Relaxed structures: ZrWSe2Te2

In ZrWSe2Te2, one Zr atom in 4 was replaced by V, Ga or Sb. All runs used one cell of 24 atoms, in which the atoms and the lattice relaxed.

V substituting for Zr in ZrWSe2Te2 (P3m1), 1 in 4, spin-polarized, relaxed in rev-vdW-DF2 (VASP):
{"group": "P3m1", "cell": {"a": 7.063, "c": 13.6}, "sites": [["Se", "1a", 0, 0, 0.129], ["Se", "1c", "2/3", "1/3", 0.6111], ["Se", "3d", 0.0003, 0.5002, 0.1289], ["Se", "3d", 0.1589, 0.3179, 0.6208], ["Te", "1a", 0, 0, 0.3807], ["Te", "1c", "2/3", "1/3", 0.8953], ["Te", "3d", 0.0001, 0.5, 0.3808], ["Te", "3d", 0.1614, 0.3228, 0.8858], ["V", "1a", 0, 0, 0.7442], ["W", "1c", "2/3", "1/3", 0.2454], ["W", "3d", 0.1667, 0.3333, 0.2455], ["Zr", "3d", 0.5015, 0.0029, 0.7364]]}

Ga substituting for Zr in ZrWSe2Te2 (P3m1), 1 in 4, relaxed in rev-vdW-DF2 (VASP):
24
Lattice="-3.4989 6.0785 -0.1091 -3.5911 -6.1317 0.093 0.0313 -0.2266 14.0576" pbc="T T T"
Se -5.34 0.919 1.922
Se -1.781 0.932 1.917
Se -3.53 3.962 1.873
Se -3.587 -2.135 1.963
W -3.566 -0.067 3.517
W -0.021 -0.048 3.533
W -1.764 2.995 3.486
W -1.817 -3.103 3.577
Te -5.344 0.967 5.34
Te -1.797 0.982 5.345
Te -3.549 4.024 5.294
Te -3.581 -2.067 5.391
Se -5.254 -2.926 8.457
Se -3.473 5.884 8.581
Se -3.794 -0.052 8.732
Se -1.822 -3.133 8.881
Ga -1.825 1.088 9.45
Zr -3.373 3.846 10.319
Zr -3.579 -2.031 10.474
Zr -5.562 0.911 10.563
Te -1.486 2.077 11.864
Te -1.654 -3.037 12.586
Te -6.566 -0.654 12.836
Te -3.804 -0.32 12.78

Sb substituting for Zr in ZrWSe2Te2 (P3m1), 1 in 4, relaxed in rev-vdW-DF2 (VASP):
{"group": "P3m1", "cell": {"a": 7.102, "c": 13.819}, "sites": [["Sb", "1a", 0, 0, 0.7323], ["Se", "1a", 0, 0, 0.1317], ["Se", "1c", "2/3", "1/3", 0.6182], ["Se", "3d", 0.1779, 0.3557, 0.6094], ["Se", "3d", 0.5002, 0.0004, 0.1317], ["Te", "1a", 0, 0, 0.3788], ["Te", "1c", "2/3", "1/3", 0.8878], ["Te", "3d", 0.1796, 0.3591, 0.8972], ["Te", "3d", 0.5004, 0.0007, 0.3787], ["W", "1c", "2/3", "1/3", 0.246], ["W", "3d", 0.1667, 0.3333, 0.2464], ["Zr", "3d", 0.0024, 0.5012, 0.7384]]}
